Hexagonal Ni7Pb from first principles

Ni7Pb was derived from Ni7Sn (P-6m2) by replacing Sn by Pb.

How was it computed?
PBEsol: plane-wave DFT (VASP), gave the structure
SevenNet-0: machine-learned potential, relaxed for itself
r2SCAN: meta-GGA DFT (GPAW), at the PBEsol geometry

Computing times, on virtual CPUs of a shared Intel Xeon server
Method | k-points | One run
PBEsol (VASP) | 8×8×9 | not given
r2SCAN (GPAW) | 8×8×9 | 9.2 min on 8 CPUs
SevenNet-0 | n/a | under 1 s on 1 CPU
PBEsol+DMFT (w2dynamics) | 12×12×12 | not given
One run is the wall time to compute the 8-atom cell from scratch, at fixed geometry with those k-points, plus any analysis of its bands, orbitals and charges, which differs between methods. DMFT's k-points and times are for primitive cells, which can have fewer atoms, and one run covers its bands and all the iterations of its loop.

The anisotropy is the energy with the spins across an axis, as a mean over such directions, less that with them along it. Here that axis is the crystal's main axis of symmetry. It is the spin-orbit part alone, with no dipolar or shape energy, for a perfectly ordered crystal at 0 K, from the magnetic force theorem on a finer k-mesh than the one listed (in the first method, 15×15×16). In tests on 17 metals, PBEsol gave the measured sign for 16, but came within a factor of two for only 10. Bulk Ni7Pb was computed with parallel spins. At its relaxed geometry under PBEsol, one antiparallel start ends about 80 meV per magnetic atom higher, and no other order was tried.

What does the calculation predict?
Formation energy (eV/atom): PBEsol gives 0.143, SevenNet-0 gives 0.146
Spin moment per atom (μB): PBEsol gives 0.30, r2SCAN gives 0.47
Volume per atom (Å³): PBEsol gives 11.83, SevenNet-0 gives 12.31
Magnetocrystalline anisotropy (positive for an easy axis), in meV/atom: PBEsol gives 0.019

It has no band gap in PBEsol, and the states at the Fermi level are mainly Ni d. The hybrid HSE06 in the program VASP has no result, as it failed a test of convergence. Dynamical mean-field theory (PBEsol+DMFT in w2dynamics; U = 8.5 eV and J = 0.93 eV on Ni d) describes the paramagnet at 600 K. Such results depend on U and J. The paramagnet is a Fermi liquid. It has a mass enhancement of 2.1 and no large unscreened d moment.

What is known of its stability?
At 0 K, SevenNet-0 finds no imaginary vibration in a supercell of 64 atoms. In PBEsol it is unstable against its elements.

Where are the atoms?
Hexagonal, P-6m2 (No. 187), with a = 5.139 Å, c = 4.140 Å
Ni 1e (2/3, 1/3, 0), 3j (0.1787, 0.3574, 0), 3k (0.5022, 0.0045, 1/2)
Pb 1b (0, 0, 1/2)